Trigonal ZrTiTa12 from first principles

This crystal was modelled from TiTa6 (R-3; itself made from Ta by substitution) by replacing 50% of the Ti by Zr in an ordered pattern.

How was it computed?
VASP relaxed the cell in PBEsol, with PBE PAW potentials (Ti_sv, Zr_sv, Ta_pv), a 450 eV cutoff, Gaussian smearing of 0.1 eV. A copy was also relaxed with the machine-learned potential PET-OMAD-S.

Computing times, on virtual CPUs of a shared server
Method | k-points | One run
PBEsol (VASP) | 6×6×6 | 4 min on 8 CPUs
PET-OMAD-S | n/a | under 1 s on 1 CPU
One run is the wall time to compute the 14-atom cell from scratch, at fixed geometry with those k-points, plus any analysis of its bands, orbitals and charges, which differs between methods.

The density of states is a broadened average over interpolated bands, and can be 20% or more from the value at the Fermi level itself.

Where are the atoms?
{"space_group": "R-3 (No. 148, hexagonal axes)", "abc_angstrom": [12.334, 12.334, 5.687], "angles": [90, 90, 120], "sites": [["Zr", "3a", 0, 0, 0], ["Ti", "3b", 0, 0, 0.5], ["Ta", "18f", 0.2386, 0.0479, 0.331], ["Ta", "18f", 0.193, 0.2409, 0.1717]]}

What does the calculation predict?
Method | Formation energy (eV/atom) | Volume per atom (Å³) | Bulk modulus (GPa) | Density of states within 0.4 eV of E_F (states/eV per atom)
PBEsol | 0.048 | 17.84 | n/a | 1.40
PET-OMAD-S | 0.034 | 17.80 | 161 | n/a

It has no band gap in PBEsol, and the states at the Fermi level are mainly Ta d.

What is known of its stability?
At 0 K, PET-OMAD-S finds no imaginary vibration in a supercell of 28 atoms. In PBEsol it is unstable against its elements.